TiSiGe2 (P-4m2)

TiSiGe2 was derived from SiGe (F-43m) by replacing 50% of the Si by Sn in an ordered pattern, then replacing Sn by Ti.

Method
VASP relaxed the cell in PBE, with PBE PAW potentials (Si, Ti_sv, Ge_d), a 500 eV cutoff, Gaussian smearing of 0.1 eV. That geometry also served for r2SCAN (GPAW) and LDA (Quantum ESPRESSO). A copy was also relaxed with the machine-learned potential PET-MAD-S 1.6.

Computing times, on virtual CPUs of a shared server
Method | k-points | One run
PBE (VASP) | 9×9×6 | not given
LDA (Quantum ESPRESSO) | 9×9×6 | 5.4 min on 1 CPU
r2SCAN (GPAW) | 9×9×6 | not given
PET-MAD-S 1.6 | n/a | under 1 s on 1 CPU
One run is the wall time to compute the 4-atom cell from scratch, at fixed geometry with those k-points, plus any analysis of its bands, orbitals and charges, which differs between methods.

A machine-learned potential finds that this structure, once disturbed, distorts and gains at least 434 meV per atom. The density of states is a broadened average over interpolated bands, and can be 20% or more from the value at the Fermi level itself.

Properties
Property | PBE | PET-MAD-S 1.6 | r2SCAN | LDA
Formation energy (eV/atom) | 0.349 | 0.337 | n/a | n/a
Volume per atom (Å³) | 23.68 | 23.22 | n/a | n/a
Density of states within 0.4 eV of E_F (states/eV per atom) | 0.62 | n/a | 0.39 | 0.68

It has no band gap in PBE, and the states at the Fermi level are mainly Ti d and Ge p.

Stability
At 0 K, local-orbital PBE in the program CP2K finds it unstable against strain. In PBE it is unstable against its elements.

Structure
data_TiSiGe2
_symmetry_space_group_name_H-M 'P-4m2'
_symmetry_Int_Tables_number 115
_cell_length_a 3.929
_cell_length_b 3.929
_cell_length_c 6.136
_cell_angle_alpha 90
_cell_angle_beta 90
_cell_angle_gamma 90
loop_
_atom_site_label
_atom_site_fract_x
_atom_site_fract_y
_atom_site_fract_z
Ti1 0 0 0
Si1 0.5 0.5 0.5
Ge1 0.5 0 0.2681